Relaxed structures: Sc15TaAg8Zn8

A second Ta atom was put on Sc sites at different distances from the first, in Ta-doped Sc2AgZn. All runs used one cell of 32 atoms, in which the atoms and the lattice relaxed.

Sc15TaAg8Zn8 (I4mm), relaxed in r2SCAN:
{"group": "I4mm", "cell": {"a": 9.521, "c": 13.381}, "sites": [["Ag", "8d", 0, 0.2434, 0.0023], ["Ag", "8d", 0, 0.2478, 0.5001], ["Sc", "2a", 0, 0, 0.3682], ["Sc", "2a", 0, 0, 0.63], ["Sc", "2a", 0, 0, 0.8723], ["Sc", "4b", 0, 0.5, 0.127], ["Sc", "4b", 0, 0.5, 0.371], ["Sc", "8c", 0.2476, 0.2476, 0.1287], ["Sc", "8c", 0.2497, 0.2497, 0.8709], ["Ta", "2a", 0, 0, 0.1394], ["Zn", "8d", 0, 0.2504, 0.2477], ["Zn", "8d", 0, 0.2523, 0.7488]]}

Sc15TaAg8Zn8 (I4mm), relaxed in PBEsol:
{"group": "I4mm", "cell": {"a": 9.439, "c": 13.237}, "sites": [["Ag", "8d", 0, 0.2436, 0.0022], ["Ag", "8d", 0, 0.2478, 0.5], ["Sc", "2a", 0, 0, 0.3676], ["Sc", "2a", 0, 0, 0.63], ["Sc", "2a", 0, 0, 0.8718], ["Sc", "4b", 0, 0.5, 0.1269], ["Sc", "4b", 0, 0.5, 0.371], ["Sc", "8c", 0.2477, 0.2477, 0.129], ["Sc", "8c", 0.2498, 0.2498, 0.871], ["Ta", "2a", 0, 0, 0.1386], ["Zn", "8d", 0, 0.2512, 0.2479], ["Zn", "8d", 0, 0.2519, 0.749]]}

Sc7TaAg4Zn4 (I4/mmm), close pair, relaxed in r2SCAN:
{"group": "I4/mmm", "cell": {"a": 9.491, "c": 13.347}, "sites": [["Ag", "16n", 0, 0.2388, 0.2464], ["Sc", "4e", 0, 0, 0.381], ["Sc", "8g", 0, 0.5, 0.1252], ["Sc", "16m", 0.2487, 0.2487, 0.1213], ["Ta", "4e", 0, 0, 0.1022], ["Zn", "8i", 0, 0.2574, 0], ["Zn", "8j", 0, 0.2559, 0.5]]}

Sc7TaAg4Zn4 (I4/mmm), close pair, relaxed in PBEsol:
{"group": "I4/mmm", "cell": {"a": 9.414, "c": 13.19}, "sites": [["Ag", "16n", 0, 0.2392, 0.2468], ["Sc", "4e", 0, 0, 0.381], ["Sc", "8g", 0, 0.5, 0.125], ["Sc", "16m", 0.2485, 0.2485, 0.1212], ["Ta", "4e", 0, 0, 0.1038], ["Zn", "8i", 0, 0.2577, 0], ["Zn", "8j", 0, 0.2551, 0.5]]}

Sc7TaAg4Zn4 (I4/mmm), middle pair, relaxed in r2SCAN:
{"group": "I4/mmm", "cell": {"a": 9.5, "c": 13.269}, "sites": [["Ag", "8i", 0, 0.2547, 0], ["Ag", "8j", 0, 0.2517, 0.5], ["Sc", "4e", 0, 0, 0.3704], ["Sc", "8g", 0, 0.5, 0.1324], ["Sc", "16m", 0.2465, 0.2465, 0.1285], ["Ta", "4e", 0, 0, 0.1241], ["Zn", "16n", 0, 0.2423, 0.2474]]}

Sc7TaAg4Zn4 (I4/mmm), middle pair, relaxed in PBEsol:
{"group": "I4/mmm", "cell": {"a": 9.428, "c": 13.107}, "sites": [["Ag", "8i", 0, 0.2561, 0], ["Ag", "8j", 0, 0.2526, 0.5], ["Sc", "4e", 0, 0, 0.3705], ["Sc", "8g", 0, 0.5, 0.1328], ["Sc", "16m", 0.2471, 0.2471, 0.1285], ["Ta", "4e", 0, 0, 0.1224], ["Zn", "16n", 0, 0.2418, 0.2471]]}

Sc7TaAg4Zn4 (C2/m), far pair, relaxed in r2SCAN:
{"group": "C2/m", "cell": {"a": 13.328, "b": 13.497, "c": 9.415, "beta": 134.91}, "sites": [["Ag", "4h", 0, 0.1225, 0.5], ["Ag", "4h", 0, 0.3798, 0.5], ["Ag", "8j", 0.2463, 0.3788, 0.9956], ["Sc", "4i", 0.0044, 0, 0.2491], ["Sc", "4i", 0.2408, 0.5, 0.2446], ["Sc", "4i", 0.2485, 0.5, 0.7427], ["Sc", "8j", 0.0042, 0.2521, 0.2507], ["Sc", "8j", 0.2477, 0.2498, 0.2499], ["Ta", "4i", 0.0126, 0.5, 0.2492], ["Zn", "4g", 0, 0.1262, 0], ["Zn", "4g", 0, 0.3747, 0], ["Zn", "8j", 0.2482, 0.3747, 0.4989]]}

Sc7TaAg4Zn4 (C2/m), far pair, relaxed in PBEsol:
{"group": "C2/m", "cell": {"a": 13.194, "b": 13.373, "c": 9.331, "beta": 134.86}, "sites": [["Ag", "4g", 0, 0.1196, 0], ["Ag", "4g", 0, 0.3776, 0], ["Ag", "8j", 0.2463, 0.121, 0.4957], ["Sc", "4i", 0.0043, 0.5, 0.7494], ["Sc", "4i", 0.2402, 0, 0.7448], ["Sc", "4i", 0.2498, 0, 0.2436], ["Sc", "8j", 0.0042, 0.2477, 0.7505], ["Sc", "8j", 0.248, 0.2501, 0.75], ["Ta", "4i", 0.0122, 0, 0.7494], ["Zn", "4h", 0, 0.126, 0.5], ["Zn", "4h", 0, 0.3737, 0.5], ["Zn", "8j", 0.2489, 0.1258, 0.9999]]}
